Crystal record: Sn5Zn3S7Se (P3m1)

Sn5Zn3S7Se was derived from Cd5Zn3S7Se (P3m1; itself made from CdS by substitution) by replacing Cd by Sn.

The geometry is from PBE (VASP, 450 eV cutoff) under symmetry constraints. Single-point runs followed with LDA (GPAW). Values from the machine-learned potential PET-OMat-S follow a separate relaxation.

Computing times, on virtual CPUs of a shared server
Method | k-points | One run
PBE (VASP) | 9×9×1 | not given
LDA (GPAW) | 9×9×1 | 3.4 min on 8 CPUs
PET-OMat-S | n/a | under 1 s on 1 CPU
One run is the wall time to compute the 16-atom cell from scratch, at fixed geometry with those k-points, plus any analysis of its bands, orbitals and charges, which differs between methods.

An atom moved by 1.3 Å as the cell relaxed, so its bonds may not be those that it was built with. The cell's proportions changed by 43% as it relaxed. A machine-learned potential finds that this structure, once disturbed, distorts and gains at least 43 meV per atom. The formation energy's elemental references include the S8 molecule.

data_Sn5Zn3S7Se
_symmetry_space_group_name_H-M 'P3m1'
_symmetry_Int_Tables_number 156
_cell_length_a 3.872
_cell_length_b 3.872
_cell_length_c 36.552
_cell_angle_alpha 90
_cell_angle_beta 90
_cell_angle_gamma 120
loop_
_atom_site_label
_atom_site_fract_x
_atom_site_fract_y
_atom_site_fract_z
S1 0.3333 0.6667 0.183
S2 0 0 0.0951
S3 0.3333 0.6667 0.4724
S4 0 0 0.3277
S5 0.3333 0.6667 0.7653
S6 0 0 0.617
S7 0 0 0.8534
Zn1 0.3333 0.6667 0.1083
Zn2 0.3333 0.6667 0.8636
Zn3 0 0 0.779
Se1 0.3333 0.6667 0.9439
Sn1 0 0 0.9878
Sn2 0.3333 0.6667 0.367
Sn3 0 0 0.2223
Sn4 0.3333 0.6667 0.6564
Sn5 0 0 0.5117

Method | Band gap (eV) | Formation energy (eV/atom) | Volume per atom (Å³)
PBE | 0.18 | −0.445 | 29.65
PET-OMat-S | n/a | −0.462 | 29.31
LDA | 0.26 | n/a | n/a

At 0 K, PET-OMat-S finds a vibration that is very soft or unstable.